Relaxed structures: Sc3Co2Pd

Films of Sc3Co2Pd with (110) faces were cut to different thicknesses. Each has the bulk's composition, and bare surfaces. The in-plane lattice was held at the bulk's, and all atoms relaxed.

Sc3Co2Pd (P4/mmm), spin-polarized, relaxed in PBEsol:
{"group": "P4/mmm", "cell": {"a": 3.115, "c": 9.583}, "sites": [["Co", "2h", 0.5, 0.5, 0.1631], ["Pd", "1d", 0.5, 0.5, 0.5], ["Sc", "1a", 0, 0, 0], ["Sc", "2g", 0, 0, 0.3185]]}

Sc3Co2Pd (P4/mmm), spin-polarized, relaxed in r2SCAN+rVV10:
{"group": "P4/mmm", "cell": {"a": 3.183, "c": 9.563}, "sites": [["Co", "2h", 0.5, 0.5, 0.1661], ["Pd", "1d", 0.5, 0.5, 0.5], ["Sc", "1a", 0, 0, 0], ["Sc", "2g", 0, 0, 0.321]]}

The (110) surface of Sc3Co2Pd (P4/mmm), 4.4 Å film, spin-polarized, relaxed in r2SCAN:
12
Lattice="9.5993 0 0 0 4.5191 0 0 0 15.2234" pbc="T T F"
Sc 3.142 2.26 6.416
Sc 6.457 2.26 6.416
Sc 0 2.26 6.489
Pd 4.8 0 6.656
Co 1.646 0 6.835
Co 7.954 0 6.835
Co 1.646 2.26 8.389
Co 7.954 2.26 8.389
Pd 4.8 2.26 8.567
Sc 0 0 8.734
Sc 3.142 0 8.807
Sc 6.457 0 8.807

The (110) surface of Sc3Co2Pd (P4/mmm), 4.4 Å film, spin-polarized, relaxed in PBEsol:
12
Lattice="9.5823 0 0 0 4.4053 0 0 0 15.2234" pbc="T T F"
Sc 3.117 2.203 6.404
Sc 6.465 2.203 6.404
Sc 0 2.203 6.456
Pd 4.791 0 6.69
Co 1.644 0 6.967
Co 7.938 0 6.967
Co 1.644 2.203 8.257
Co 7.938 2.203 8.257
Pd 4.791 2.203 8.533
Sc 0 0 8.767
Sc 3.117 0 8.82
Sc 6.465 0 8.82

The (110) surface of Sc3Co2Pd (P4/mmm), 4.4 Å film, spin-polarized, relaxed in r2SCAN+rVV10:
12
Lattice="9.569 0 0 0 4.4999 0 0 0 15.2234" pbc="T T F"
Sc 3.134 2.25 6.407
Sc 6.435 2.25 6.407
Sc 0 2.25 6.483
Pd 4.784 0 6.664
Co 1.643 0 6.843
Co 7.926 0 6.843
Co 1.643 2.25 8.381
Co 7.926 2.25 8.381
Pd 4.784 2.25 8.56
Sc 0 0 8.74
Sc 3.134 0 8.816
Sc 6.435 0 8.816

The (110) surface of Sc3Co2Pd (P4/mmm), 6.7 Å film, spin-polarized, relaxed in r2SCAN:
18
Lattice="9.5993 0 0 0 4.5191 0 0 0 17.4468" pbc="T T F"
Sc 3.114 2.26 6.436
Sc 6.485 2.26 6.436
Sc 0 2.26 6.543
Co 1.581 0 6.621
Pd 4.8 0 6.576
Co 8.018 0 6.621
Sc 0 0 8.723
Sc 3.102 0 8.723
Sc 6.498 0 8.723
Co 1.628 2.26 8.723
Pd 4.8 2.26 8.723
Co 7.971 2.26 8.723
Co 1.581 0 10.826
Co 8.018 0 10.826
Pd 4.8 0 10.871
Sc 0 2.26 10.904
Sc 3.114 2.26 11.01
Sc 6.485 2.26 11.01

The (110) surface of Sc3Co2Pd (P4/mmm), 6.7 Å film, spin-polarized, relaxed in PBEsol:
18
Lattice="9.5823 0 0 0 4.4053 0 0 0 17.4468" pbc="T T F"
Sc 3.051 2.203 6.455
Sc 6.532 2.203 6.455
Pd 4.791 0 6.612
Sc 0 2.203 6.553
Co 1.576 0 6.749
Co 8.007 0 6.749
Sc 0 0 8.723
Sc 3.068 0 8.723
Sc 6.514 0 8.723
Co 1.609 2.203 8.723
Pd 4.791 2.203 8.723
Co 7.973 2.203 8.723
Co 1.576 0 10.698
Co 8.007 0 10.698
Pd 4.791 0 10.835
Sc 0 2.203 10.894
Sc 3.051 2.203 10.991
Sc 6.532 2.203 10.991

The (110) surface of Sc3Co2Pd (P4/mmm), 6.7 Å film, spin-polarized, relaxed in r2SCAN+rVV10:
18
Lattice="9.569 0 0 0 4.4999 0 0 0 17.4468" pbc="T T F"
Sc 3.106 2.25 6.434
Sc 6.463 2.25 6.434
Sc 0 2.25 6.544
Co 1.576 0 6.627
Pd 4.784 0 6.585
Co 7.993 0 6.627
Sc 0 0 8.723
Sc 3.091 0 8.723
Sc 6.478 0 8.723
Co 1.624 2.25 8.723
Pd 4.784 2.25 8.723
Co 7.945 2.25 8.723
Co 1.576 0 10.82
Co 7.993 0 10.82
Pd 4.784 0 10.862
Sc 0 2.25 10.903
Sc 3.106 2.25 11.012
Sc 6.463 2.25 11.012

The (110) surface of Sc3Co2Pd (P4/mmm), 8.9 Å film, spin-polarized, relaxed in r2SCAN:
24
Lattice="9.5993 0 0 0 4.5191 0 0 0 19.6702" pbc="T T F"
Sc 3.12 2.26 6.402
Sc 6.479 2.26 6.402
Sc 0 2.26 6.526
Co 1.578 0 6.641
Pd 4.8 0 6.573
Co 8.021 0 6.641
Sc 0 0 8.746
Sc 3.097 0 8.709
Sc 6.502 0 8.709
Co 1.624 2.26 8.661
Pd 4.8 2.26 8.661
Co 7.975 2.26 8.661
Sc 0 2.26 10.924
Co 1.624 0 11.009
Pd 4.8 0 11.009
Co 7.975 0 11.009
Sc 3.097 2.26 10.961
Sc 6.502 2.26 10.961
Co 1.578 2.26 13.029
Co 8.021 2.26 13.029
Sc 0 0 13.144
Pd 4.8 2.26 13.098
Sc 3.12 0 13.268
Sc 6.479 0 13.268

The (110) surface of Sc3Co2Pd (P4/mmm), 8.9 Å film, spin-polarized, relaxed in PBEsol:
24
Lattice="9.5823 0 0 0 4.4053 0 0 0 19.6702" pbc="T T F"
Sc 3.05 2.203 6.434
Sc 6.532 2.203 6.434
Pd 4.791 0 6.639
Sc 0 2.203 6.558
Co 1.578 0 6.813
Co 8.004 0 6.813
Sc 3.059 0 8.729
Sc 6.523 0 8.729
Co 1.598 2.203 8.655
Pd 4.791 2.203 8.663
Co 7.985 2.203 8.655
Sc 0 0 8.771
Sc 0 2.203 10.899
Sc 3.059 2.203 10.941
Sc 6.523 2.203 10.941
Co 1.598 0 11.015
Pd 4.791 0 11.007
Co 7.985 0 11.015
Co 1.578 2.203 12.858
Co 8.004 2.203 12.858
Pd 4.791 2.203 13.032
Sc 0 0 13.113
Sc 3.05 0 13.237
Sc 6.532 0 13.237

The (110) surface of Sc3Co2Pd (P4/mmm), 8.9 Å film, spin-polarized, relaxed in r2SCAN+rVV10:
24
Lattice="9.569 0 0 0 4.4999 0 0 0 19.6702" pbc="T T F"
Sc 3.112 2.25 6.402
Sc 6.457 2.25 6.402
Sc 0 2.25 6.53
Pd 4.784 0 6.587
Co 1.574 0 6.652
Co 7.995 0 6.652
Sc 3.087 0 8.714
Sc 6.482 0 8.714
Co 1.618 2.25 8.664
Pd 4.784 2.25 8.667
Co 7.951 2.25 8.664
Sc 0 0 8.751
Sc 0 2.25 10.92
Co 1.618 0 11.006
Pd 4.784 0 11.004
Co 7.951 0 11.006
Sc 3.087 2.25 10.956
Sc 6.482 2.25 10.956
Co 1.574 2.25 13.018
Co 7.995 2.25 13.018
Sc 0 0 13.14
Pd 4.784 2.25 13.083
Sc 3.112 0 13.268
Sc 6.457 0 13.268
